Relaxed structures: Ti4PtNi3Si4

Biaxial strain was applied to Ti4PtNi3Si4 in the (001) plane. Positive strain is tensile. Indices refer to the conventional cell of the ordered crystal (Pm). The atoms and the rest of the lattice relaxed, so that the only stress is the imposed one.

Ti4PtNi3Si4 (Pm), -2.4% biaxial strain in the (001) plane, relaxed in r2SCAN:
{"group": "Pm", "cell": {"a": 6.041, "b": 3.588, "c": 7.198, "beta": 90.35}, "sites": [["Ni", "1a", 0.1426, 0, 0.4388], ["Ni", "1b", 0.352, 0.5, 0.9348], ["Ni", "1b", 0.8615, 0.5, 0.5592], ["Pt", "1a", 0.6442, 0, 0.0646], ["Si", "1a", 0.2573, 0, 0.126], ["Si", "1a", 0.7691, 0, 0.3874], ["Si", "1b", 0.2333, 0.5, 0.6236], ["Si", "1b", 0.7407, 0.5, 0.8615], ["Ti", "1a", 0.0329, 0, 0.8193], ["Ti", "1a", 0.5234, 0, 0.677], ["Ti", "1b", 0.4696, 0.5, 0.3287], ["Ti", "1b", 0.9734, 0.5, 0.179]]}

Ti4PtNi3Si4 (Pm), -2.4% biaxial strain in the (001) plane, relaxed in PBEsol:
{"group": "Pm", "cell": {"a": 6.003, "b": 3.573, "c": 7.181, "beta": 90.35}, "sites": [["Ni", "1a", 0.1434, 0, 0.4392], ["Ni", "1b", 0.3516, 0.5, 0.9353], ["Ni", "1b", 0.8609, 0.5, 0.559], ["Pt", "1a", 0.6445, 0, 0.064], ["Si", "1a", 0.2562, 0, 0.1264], ["Si", "1a", 0.7683, 0, 0.387], ["Si", "1b", 0.2342, 0.5, 0.6241], ["Si", "1b", 0.7415, 0.5, 0.8611], ["Ti", "1a", 0.0337, 0, 0.8193], ["Ti", "1a", 0.5244, 0, 0.6771], ["Ti", "1b", 0.4691, 0.5, 0.3283], ["Ti", "1b", 0.9722, 0.5, 0.1791]]}

Ti4PtNi3Si4 (Pm), -1.2% biaxial strain in the (001) plane, relaxed in r2SCAN:
{"group": "Pm", "cell": {"a": 6.115, "b": 3.632, "c": 7.136, "beta": 90.36}, "sites": [["Ni", "1a", 0.1418, 0, 0.4396], ["Ni", "1b", 0.3528, 0.5, 0.9362], ["Ni", "1b", 0.8623, 0.5, 0.5583], ["Pt", "1a", 0.6434, 0, 0.0638], ["Si", "1a", 0.2577, 0, 0.1256], ["Si", "1a", 0.7697, 0, 0.3882], ["Si", "1b", 0.2329, 0.5, 0.6232], ["Si", "1b", 0.7405, 0.5, 0.862], ["Ti", "1a", 0.0309, 0, 0.8183], ["Ti", "1a", 0.5209, 0, 0.6778], ["Ti", "1b", 0.4719, 0.5, 0.3275], ["Ti", "1b", 0.9749, 0.5, 0.1795]]}

Ti4PtNi3Si4 (Pm), -1.2% biaxial strain in the (001) plane, relaxed in PBEsol:
{"group": "Pm", "cell": {"a": 6.077, "b": 3.617, "c": 7.118, "beta": 90.37}, "sites": [["Ni", "1a", 0.1427, 0, 0.4401], ["Ni", "1b", 0.3523, 0.5, 0.9369], ["Ni", "1b", 0.8618, 0.5, 0.558], ["Pt", "1a", 0.6437, 0, 0.0631], ["Si", "1a", 0.2567, 0, 0.1261], ["Si", "1a", 0.769, 0, 0.3877], ["Si", "1b", 0.2338, 0.5, 0.6237], ["Si", "1b", 0.7412, 0.5, 0.8615], ["Ti", "1a", 0.0317, 0, 0.8184], ["Ti", "1a", 0.5219, 0, 0.6779], ["Ti", "1b", 0.4714, 0.5, 0.3272], ["Ti", "1b", 0.9737, 0.5, 0.1795]]}

Ti4PtNi3Si4 (Pm), +1.2% biaxial strain in the (001) plane, relaxed in r2SCAN:
{"group": "Pm", "cell": {"a": 6.263, "b": 3.72, "c": 7.021, "beta": 90.39}, "sites": [["Ni", "1a", 0.1404, 0, 0.4409], ["Ni", "1b", 0.3544, 0.5, 0.9386], ["Ni", "1b", 0.8641, 0.5, 0.5568], ["Pt", "1a", 0.6419, 0, 0.0623], ["Si", "1a", 0.2585, 0, 0.1243], ["Si", "1a", 0.7708, 0, 0.3901], ["Si", "1b", 0.2322, 0.5, 0.6218], ["Si", "1b", 0.7402, 0.5, 0.8636], ["Ti", "1a", 0.0269, 0, 0.8161], ["Ti", "1a", 0.5158, 0, 0.6794], ["Ti", "1b", 0.4767, 0.5, 0.3251], ["Ti", "1b", 0.9781, 0.5, 0.1809]]}

Ti4PtNi3Si4 (Pm), +1.2% biaxial strain in the (001) plane, relaxed in PBEsol:
{"group": "Pm", "cell": {"a": 6.225, "b": 3.705, "c": 7.001, "beta": 90.4}, "sites": [["Ni", "1a", 0.1412, 0, 0.4417], ["Ni", "1b", 0.354, 0.5, 0.9396], ["Ni", "1b", 0.8637, 0.5, 0.5562], ["Pt", "1a", 0.6422, 0, 0.0614], ["Si", "1a", 0.2576, 0, 0.1251], ["Si", "1a", 0.7704, 0, 0.3894], ["Si", "1b", 0.2329, 0.5, 0.6226], ["Si", "1b", 0.7407, 0.5, 0.8628], ["Ti", "1a", 0.0275, 0, 0.8163], ["Ti", "1a", 0.5168, 0, 0.6794], ["Ti", "1b", 0.4762, 0.5, 0.3249], ["Ti", "1b", 0.9767, 0.5, 0.1806]]}

Ti4PtNi3Si4 (Pm), +2.4% biaxial strain in the (001) plane, relaxed in r2SCAN:
{"group": "Pm", "cell": {"a": 6.338, "b": 3.764, "c": 6.966, "beta": 90.41}, "sites": [["Ni", "1a", 0.1396, 0, 0.4414], ["Ni", "1b", 0.3553, 0.5, 0.9396], ["Ni", "1b", 0.865, 0.5, 0.5563], ["Pt", "1a", 0.6411, 0, 0.0617], ["Si", "1a", 0.2589, 0, 0.1234], ["Si", "1a", 0.7714, 0, 0.3913], ["Si", "1b", 0.2317, 0.5, 0.6209], ["Si", "1b", 0.7401, 0.5, 0.8646], ["Ti", "1a", 0.0248, 0, 0.8149], ["Ti", "1a", 0.513, 0, 0.6802], ["Ti", "1b", 0.4792, 0.5, 0.3239], ["Ti", "1b", 0.9799, 0.5, 0.1818]]}

Ti4PtNi3Si4 (Pm), +2.4% biaxial strain in the (001) plane, relaxed in PBEsol:
{"group": "Pm", "cell": {"a": 6.299, "b": 3.749, "c": 6.948, "beta": 90.43}, "sites": [["Ni", "1a", 0.1407, 0, 0.4421], ["Ni", "1b", 0.3548, 0.5, 0.9406], ["Ni", "1b", 0.8644, 0.5, 0.5557], ["Pt", "1a", 0.6415, 0, 0.0608], ["Si", "1a", 0.2582, 0, 0.1242], ["Si", "1a", 0.7712, 0, 0.3907], ["Si", "1b", 0.2322, 0.5, 0.6217], ["Si", "1b", 0.7403, 0.5, 0.8638], ["Ti", "1a", 0.0253, 0, 0.8151], ["Ti", "1a", 0.514, 0, 0.6801], ["Ti", "1b", 0.4788, 0.5, 0.3239], ["Ti", "1b", 0.9785, 0.5, 0.1815]]}

Ti4PtNi3Si4 (Pm), +2.4% biaxial strain in the (001) plane, other dimensions held, relaxed in r2SCAN:
{"group": "Pm", "cell": {"a": 6.338, "b": 3.764, "c": 7.077, "beta": 90.39}, "sites": [["Ni", "1a", 0.1396, 0, 0.4409], ["Ni", "1b", 0.355, 0.5, 0.9386], ["Ni", "1b", 0.8644, 0.5, 0.557], ["Pt", "1a", 0.6414, 0, 0.0623], ["Si", "1a", 0.259, 0, 0.1237], ["Si", "1a", 0.7709, 0, 0.3903], ["Si", "1b", 0.232, 0.5, 0.6211], ["Si", "1b", 0.74, 0.5, 0.8648], ["Ti", "1a", 0.0263, 0, 0.8156], ["Ti", "1a", 0.5151, 0, 0.6801], ["Ti", "1b", 0.4775, 0.5, 0.3242], ["Ti", "1b", 0.9787, 0.5, 0.1815]]}

Ti4PtNi3Si4 (Pm), +2.4% biaxial strain in the (001) plane, other dimensions held, relaxed in PBEsol:
{"group": "Pm", "cell": {"a": 6.299, "b": 3.749, "c": 7.058, "beta": 90.4}, "sites": [["Ni", "1a", 0.1406, 0, 0.4418], ["Ni", "1b", 0.3546, 0.5, 0.9397], ["Ni", "1b", 0.8638, 0.5, 0.5563], ["Pt", "1a", 0.6418, 0, 0.0612], ["Si", "1a", 0.2583, 0, 0.1245], ["Si", "1a", 0.7707, 0, 0.3896], ["Si", "1b", 0.2325, 0.5, 0.622], ["Si", "1b", 0.7403, 0.5, 0.8639], ["Ti", "1a", 0.0269, 0, 0.8159], ["Ti", "1a", 0.5161, 0, 0.6799], ["Ti", "1b", 0.4771, 0.5, 0.3241], ["Ti", "1b", 0.9772, 0.5, 0.1811]]}
